Relaxed structures: HfZrO4

One point defect at a time was put into HfZrO4: O vacancy (site 1 of 4); O vacancy (site 3 of 4); Hf interstitial. The perfect cell has 24 atoms. Its lattice was held, and the atoms relaxed.

A neutral O vacancy (site 1 of 4) in HfZrO4 (P21/m), 24-atom cell, relaxed in PBEsol (Quantum ESPRESSO):
23
Lattice="-4.0505 0 -5.8895 0 7.1512 0 6.2766 -3.5756 0.0191" pbc="T T T"
Zr -2.451 4.469 -5.882
Zr -2.462 0.894 -5.767
O -0.219 0.894 -5.257
O -0.233 4.469 -5.294
O 2.551 -0.944 -4.965
O 2.551 2.732 -4.965
O -2.325 4.469 -3.792
O 0.388 -0.92 -3.545
O 0.388 2.708 -3.545
Hf -0.442 4.469 -2.965
Hf 2.667 -0.871 -2.914
Hf -0.468 0.894 -2.938
Hf 2.667 2.659 -2.914
O 1.767 0.894 -2.436
O 1.876 4.469 -2.376
O 4.543 -0.997 -2.074
O 4.543 2.785 -2.074
O -0.291 0.894 -0.855
O -0.306 4.469 -0.893
O 2.421 -0.884 -0.603
O 2.421 2.672 -0.603
Zr 4.725 -0.916 0.009
Zr 4.725 2.704 0.009

A neutral O vacancy (site 3 of 4) in HfZrO4 (P21/m), 24-atom cell, relaxed in PBEsol (Quantum ESPRESSO):
23
Lattice="-4.0505 0 -5.8895 0 7.1512 0 6.2766 -3.5756 0.0191" pbc="T T T"
Zr 0.636 -0.844 -5.864
Zr 0.636 2.632 -5.864
Zr -2.468 4.469 -5.862
O -0.206 4.469 -5.261
O 2.534 -0.876 -4.977
O 2.534 2.664 -4.977
O -2.267 0.894 -3.85
O -2.339 4.469 -3.799
O 0.357 -0.859 -3.592
O 0.357 2.647 -3.592
Hf -0.448 4.469 -2.971
Hf 2.7 -0.876 -2.938
Hf -0.452 0.894 -2.894
Hf 2.7 2.664 -2.938
O 1.815 4.469 -2.378
O 1.809 0.894 -2.349
O 4.551 -0.886 -2.063
O 4.551 2.674 -2.063
O -0.305 0.894 -0.871
O -0.318 4.469 -0.874
O 2.468 -0.879 -0.548
O 2.468 2.666 -0.548
Zr 1.55 0.894 0.004

A neutral Hf interstitial in HfZrO4 (P21/m), 24-atom cell, relaxed in PBEsol (Quantum ESPRESSO):
25
Lattice="-4.0505 0 -5.8895 0 7.1512 0 6.2766 -3.5756 0.0191" pbc="T T T"
O -0.367 0.866 -5.152
O -0.367 4.497 -5.152
O 2.679 -0.894 -5.083
O 2.709 2.682 -5.066
Hf -1.468 -0.894 -4.434
O -2.48 0.919 -3.7
O 0.566 2.682 -3.658
O -2.48 4.445 -3.7
O 0.564 -0.894 -3.594
Hf 2.683 -0.894 -2.928
Hf -0.397 0.995 -2.856
Hf 2.584 2.682 -2.859
Hf -0.397 4.368 -2.856
O 1.663 0.905 -2.254
O 1.663 4.458 -2.254
O 4.727 -0.894 -2.173
O 4.697 2.682 -2.203
O -0.487 0.854 -0.772
O -0.487 4.51 -0.772
O 2.573 -0.894 -0.728
O 2.638 2.682 -0.708
Zr 4.804 -0.894 -0.054
Zr 1.511 0.997 -0.075
Zr 1.511 4.366 -0.075
Zr 4.707 2.682 0.014
